Relaxed structures: CaIn2Ge2

In CaIn2Ge2, every Ge atom was replaced by Si, Ga or Sn. Each began in the structure of CaIn2Ge2, and the atoms and the lattice relaxed within its symmetry.

CaIn2Ge2 (P-3m1), relaxed in optB88-vdW (VASP):
{"group": "P-3m1", "cell": {"a": 4.486, "c": 7.304}, "sites": [["Ca", "1a", 0, 0, 0], ["Ge", "2d", "1/3", "2/3", 0.7687], ["In", "2d", "1/3", "2/3", 0.3587]]}

CaIn2Ge2 (P-3m1), relaxed in OFR2 (VASP):
{"group": "P-3m1", "cell": {"a": 4.421, "c": 7.262}, "sites": [["Ca", "1a", 0, 0, 0], ["Ge", "2d", "1/3", "2/3", 0.7624], ["In", "2d", "1/3", "2/3", 0.3589]]}

CaIn2Ge2 (P-3m1), relaxed in SCAN (VASP):
{"group": "P-3m1", "cell": {"a": 4.437, "c": 7.311}, "sites": [["Ca", "1a", 0, 0, 0], ["Ge", "2d", "1/3", "2/3", 0.7609], ["In", "2d", "1/3", "2/3", 0.3595]]}

CaIn2Si2 (P-3m1), relaxed in PBEsol (our DFT code):
{"group": "P-3m1", "cell": {"a": 4.375, "c": 7.14}, "sites": [["Ca", "1a", 0, 0, 0], ["In", "2d", "1/3", "2/3", 0.3548], ["Si", "2d", "1/3", "2/3", 0.7588]]}

CaIn2Si2 (P-3m1), relaxed in optB88-vdW (VASP):
{"group": "P-3m1", "cell": {"a": 4.421, "c": 7.276}, "sites": [["Ca", "1a", 0, 0, 0], ["In", "2d", "1/3", "2/3", 0.3548], ["Si", "2d", "1/3", "2/3", 0.7603]]}

CaIn2Si2 (P-3m1), relaxed in OFR2 (VASP):
{"group": "P-3m1", "cell": {"a": 4.374, "c": 7.212}, "sites": [["Ca", "1a", 0, 0, 0], ["In", "2d", "1/3", "2/3", 0.3559], ["Si", "2d", "1/3", "2/3", 0.756]]}

CaIn2Si2 (P-3m1), relaxed in SCAN (VASP):
{"group": "P-3m1", "cell": {"a": 4.377, "c": 7.284}, "sites": [["Ca", "1a", 0, 0, 0], ["In", "2d", "1/3", "2/3", 0.3554], ["Si", "2d", "1/3", "2/3", 0.7535]]}

CaIn2Ga2 (P-3m1), unstable to distortion according to a learned potential, relaxed in PBEsol (our DFT code):
{"group": "P-3m1", "cell": {"a": 4.6, "c": 6.704}, "sites": [["Ca", "1a", 0, 0, 0], ["Ga", "2d", "1/3", "2/3", 0.7524], ["In", "2d", "1/3", "2/3", 0.3175]]}

CaIn2Ga2 (P-3m1), unstable to distortion according to a learned potential, relaxed in optB88-vdW (VASP):
{"group": "P-3m1", "cell": {"a": 4.662, "c": 6.825}, "sites": [["Ca", "1a", 0, 0, 0], ["Ga", "2d", "1/3", "2/3", 0.7535], ["In", "2d", "1/3", "2/3", 0.3181]]}

CaIn2Ga2 (P-3m1), unstable to distortion according to a learned potential, relaxed in OFR2 (VASP):
{"group": "P-3m1", "cell": {"a": 4.578, "c": 6.764}, "sites": [["Ca", "1a", 0, 0, 0], ["Ga", "2d", "1/3", "2/3", 0.7444], ["In", "2d", "1/3", "2/3", 0.3173]]}

CaIn2Ga2 (P-3m1), unstable to distortion according to a learned potential, relaxed in SCAN (VASP):
{"group": "P-3m1", "cell": {"a": 4.59, "c": 6.815}, "sites": [["Ca", "1a", 0, 0, 0], ["Ga", "2d", "1/3", "2/3", 0.7354], ["In", "2d", "1/3", "2/3", 0.3138]]}

CaIn2Sn2 (P-3m1), relaxed in r2SCAN (our DFT code):
{"group": "P-3m1", "cell": {"a": 4.726, "c": 7.699}, "sites": [["Ca", "1a", 0, 0, 0], ["In", "2d", "1/3", "2/3", 0.363], ["Sn", "2d", "1/3", "2/3", 0.7641]]}

CaIn2Sn2 (P-3m1), relaxed in PBEsol (our DFT code):
{"group": "P-3m1", "cell": {"a": 4.743, "c": 7.4}, "sites": [["Ca", "1a", 0, 0, 0], ["In", "2d", "1/3", "2/3", 0.3576], ["Sn", "2d", "1/3", "2/3", 0.7718]]}

CaIn2Sn2 (P-3m1), relaxed in optB88-vdW (VASP):
{"group": "P-3m1", "cell": {"a": 4.805, "c": 7.53}, "sites": [["Ca", "1a", 0, 0, 0], ["In", "2d", "1/3", "2/3", 0.3585], ["Sn", "2d", "1/3", "2/3", 0.7741]]}

CaIn2Sn2 (P-3m1), held on the lattice of CaIn2Ge2, relaxed in r2SCAN (our DFT code):
{"group": "P-3m1", "cell": {"a": 4.441, "c": 7.337}, "sites": [["Ca", "1a", 0, 0, 0], ["In", "2d", "1/3", "2/3", 0.3686], ["Sn", "2d", "1/3", "2/3", 0.7754]]}

CaIn2Sn2 (P-3m1), held on the lattice of CaIn2Ge2, relaxed in PBEsol (our DFT code):
{"group": "P-3m1", "cell": {"a": 4.428, "c": 7.189}, "sites": [["Ca", "1a", 0, 0, 0], ["In", "2d", "1/3", "2/3", 0.3675], ["Sn", "2d", "1/3", "2/3", 0.7815]]}

CaIn2Sn2 (P-3m1), held on the lattice of CaIn2Ge2, relaxed in optB88-vdW (VASP):
{"group": "P-3m1", "cell": {"a": 4.486, "c": 7.304}, "sites": [["Ca", "1a", 0, 0, 0], ["In", "2d", "1/3", "2/3", 0.3675], ["Sn", "2d", "1/3", "2/3", 0.7815]]}

CaIn2Sn2 (P-3m1), held on the lattice of CaIn2Ge2, relaxed in OFR2 (VASP):
{"group": "P-3m1", "cell": {"a": 4.421, "c": 7.261}, "sites": [["Ca", "1a", 0, 0, 0], ["In", "2d", "1/3", "2/3", 0.368], ["Sn", "2d", "1/3", "2/3", 0.7771]]}

CaIn2Sn2 (P-3m1), held on the lattice of CaIn2Ge2, relaxed in SCAN (VASP):
{"group": "P-3m1", "cell": {"a": 4.436, "c": 7.31}, "sites": [["Ca", "1a", 0, 0, 0], ["In", "2d", "1/3", "2/3", 0.3676], ["Sn", "2d", "1/3", "2/3", 0.7766]]}
